Orthorhombic AuZnGa4 from first principles

AuZnGa4 was built from AuAgGa4 (Pmn21; itself made from AuGa2 by substitution) by replacing Ag by Zn.

PBEsol: plane-wave DFT (GPAW), gave the structure
PET-OMat-S: machine-learned potential, relaxed for itself

Computing times, on virtual CPUs of a shared server
Method | k-points | One run
PBEsol (GPAW) | 10×5×4 | 2.4 min on 4 CPUs
PET-OMat-S | n/a | under 1 s on 1 CPU
One run is the wall time to compute the 12-atom cell from scratch, at fixed geometry with those k-points, plus any analysis of its bands, orbitals and charges, which differs between methods.

The cell's proportions changed by 29% as it relaxed. A machine-learned potential finds that this structure, once disturbed, distorts and gains at least 5 meV per atom. The density of states is a broadened average over interpolated bands, and can be 20% or more from the value at the Fermi level itself. A review of the runs doubts the density of states, as the average over energy may be far from the value at the Fermi level itself, and can even change the other way.

The crystal is orthorhombic (Pmn21). Its primitive cell in POSCAR format:
AuZnGa4
1.0
0 -4.1507 0
0 0 6.5717
-7.6363 0 0
Ga Zn Au
8 2 2
Direct
0.5 0.332 0.0549
0.5 0.9448 0.4949
0 0.0552 0.9949
0 0.668 0.5549
0.5 0.7621 0.8331
0.5 0.3419 0.6208
0 0.6581 0.1208
0 0.2379 0.3331
0.5 0.933 0.1609
0 0.067 0.6609
0.5 0.5701 0.3353
0 0.4299 0.8353

At 0 K, PET-OMat-S finds it unstable, with imaginary vibration at the zone centre (down to 26i cm⁻¹).

Method | Formation energy (eV/atom) | Volume per atom (Å³) | Density of states within 0.4 eV of E_F (states/eV per atom)
PBEsol | −0.096 | 17.36 | 0.32
PET-OMat-S | −0.072 | 18.41 | n/a

It has no band gap in PBEsol.